Relaxed structures: Hf3N4

A uniaxial stress strained Hf3N4 along [110]. Positive strain is tensile. The atoms and the rest of the lattice relaxed, so that the only stress is the imposed one.

Hf3N4 (I-43d), -3% uniaxial strain along [110], relaxed in HSE06:
{"group": "Fdd2", "cell": {"a": 9.184, "b": 9.575, "c": 6.737}, "sites": [["Hf", "8a", 0, 0, 0.8695], ["Hf", "16b", 0.0665, 0.19, 0.5008], ["N", "16b", 0.0559, 0.1254, 0.1845], ["N", "16b", 0.1244, 0.1897, 0.8175]]}

Hf3N4 (I-43d), -3% uniaxial strain along [110], relaxed in PBEsol:
{"group": "Fdd2", "cell": {"a": 9.124, "b": 9.495, "c": 6.699}, "sites": [["Hf", "8a", 0, 0, 0.8709], ["Hf", "16b", 0.0658, 0.1893, 0.5005], ["N", "16b", 0.0532, 0.1252, 0.1807], ["N", "16b", 0.1239, 0.1939, 0.8208]]}

Hf3N4 (I-43d), -3% uniaxial strain along [110], relaxed in HISS:
{"group": "Fdd2", "cell": {"a": 9.166, "b": 9.562, "c": 6.722}, "sites": [["Hf", "8a", 0, 0, 0.8692], ["Hf", "16b", 0.0666, 0.1901, 0.5008], ["N", "16b", 0.0567, 0.1255, 0.1856], ["N", "16b", 0.1245, 0.1885, 0.8165]]}

Hf3N4 (I-43d), -1.5% uniaxial strain along [110], relaxed in HSE06:
{"group": "Fdd2", "cell": {"a": 9.326, "b": 9.517, "c": 6.716}, "sites": [["Hf", "8a", 0, 0, 0.8722], ["Hf", "16b", 0.0647, 0.1887, 0.5004], ["N", "16b", 0.0571, 0.1252, 0.184], ["N", "16b", 0.1248, 0.1905, 0.8169]]}

Hf3N4 (I-43d), -1.5% uniaxial strain along [110], relaxed in PBEsol:
{"group": "Fdd2", "cell": {"a": 9.265, "b": 9.448, "c": 6.674}, "sites": [["Hf", "8a", 0, 0, 0.8729], ["Hf", "16b", 0.0643, 0.1884, 0.5003], ["N", "16b", 0.054, 0.1251, 0.1804], ["N", "16b", 0.1245, 0.1944, 0.8204]]}

Hf3N4 (I-43d), -1.5% uniaxial strain along [110], relaxed in HISS:
{"group": "Fdd2", "cell": {"a": 9.308, "b": 9.501, "c": 6.702}, "sites": [["Hf", "8a", 0, 0, 0.8721], ["Hf", "16b", 0.0648, 0.1887, 0.5005], ["N", "16b", 0.058, 0.1252, 0.185], ["N", "16b", 0.1248, 0.1894, 0.816]]}

Hf3N4 (I-43d), +1.5% uniaxial strain along [110], relaxed in HSE06:
{"group": "Fdd2", "cell": {"a": 9.425, "b": 9.61, "c": 6.675}, "sites": [["Hf", "8a", 0, 0, 0.872], ["Hf", "16b", 0.0635, 0.1903, 0.5006], ["N", "16b", 0.0584, 0.125, 0.185], ["N", "16b", 0.1248, 0.4386, 0.0659]]}

Hf3N4 (I-43d), +1.5% uniaxial strain along [110], relaxed in PBEsol:
{"group": "Fdd2", "cell": {"a": 9.368, "b": 9.547, "c": 6.629}, "sites": [["Hf", "8a", 0, 0, 0.8728], ["Hf", "16b", 0.0633, 0.1897, 0.5003], ["N", "16b", 0.0551, 0.1246, 0.1813], ["N", "16b", 0.1249, 0.4429, 0.0695]]}

Hf3N4 (I-43d), +1.5% uniaxial strain along [110], relaxed in HISS:
{"group": "Fdd2", "cell": {"a": 9.405, "b": 9.592, "c": 6.662}, "sites": [["Hf", "8a", 0, 0, 0.8718], ["Hf", "16b", 0.0635, 0.1904, 0.5007], ["N", "16b", 0.0593, 0.1251, 0.186], ["N", "16b", 0.1247, 0.4375, 0.0649]]}

Hf3N4 (I-43d), +3% uniaxial strain along [110], relaxed in HSE06:
{"group": "Fdd2", "cell": {"a": 9.386, "b": 9.752, "c": 6.656}, "sites": [["Hf", "8a", 0, 0, 0.8686], ["Hf", "16b", 0.0644, 0.1938, 0.5015], ["N", "16b", 0.0579, 0.1254, 0.1866], ["N", "16b", 0.1244, 0.4351, 0.0651]]}

Hf3N4 (I-43d), +3% uniaxial strain along [110], relaxed in PBEsol:
{"group": "Fdd2", "cell": {"a": 9.333, "b": 9.688, "c": 6.608}, "sites": [["Hf", "8a", 0, 0, 0.8702], ["Hf", "16b", 0.064, 0.1924, 0.5008], ["N", "16b", 0.0549, 0.1244, 0.1826], ["N", "16b", 0.1249, 0.4401, 0.069]]}

Hf3N4 (I-43d), +3% uniaxial strain along [110], relaxed in HISS:
{"group": "Fdd2", "cell": {"a": 9.365, "b": 9.733, "c": 6.643}, "sites": [["Hf", "8a", 0, 0, 0.8682], ["Hf", "16b", 0.0644, 0.1941, 0.5016], ["N", "16b", 0.0586, 0.1256, 0.1875], ["N", "16b", 0.1243, 0.434, 0.0642]]}

Hf3N4 (I-43d), +3% uniaxial strain along [110], other dimensions held, relaxed in HSE06:
{"group": "Fdd2", "cell": {"a": 9.468, "b": 9.752, "c": 6.695}, "sites": [["Hf", "8a", 0, 0, 0.8695], ["Hf", "16b", 0.0639, 0.1931, 0.5015], ["N", "16b", 0.0599, 0.1256, 0.1879], ["N", "16b", 0.1243, 0.4341, 0.0634]]}

Hf3N4 (I-43d), +3% uniaxial strain along [110], other dimensions held, relaxed in PBEsol:
{"group": "Fdd2", "cell": {"a": 9.406, "b": 9.688, "c": 6.651}, "sites": [["Hf", "8a", 0, 0, 0.8707], ["Hf", "16b", 0.0637, 0.1918, 0.5008], ["N", "16b", 0.0564, 0.1247, 0.1837], ["N", "16b", 0.1248, 0.4392, 0.0676]]}

Hf3N4 (I-43d), +3% uniaxial strain along [110], other dimensions held, relaxed in HISS:
{"group": "Fdd2", "cell": {"a": 9.45, "b": 9.733, "c": 6.682}, "sites": [["Hf", "8a", 0, 0, 0.8692], ["Hf", "16b", 0.0638, 0.1934, 0.5016], ["N", "16b", 0.0607, 0.1259, 0.1888], ["N", "16b", 0.1243, 0.433, 0.0625]]}
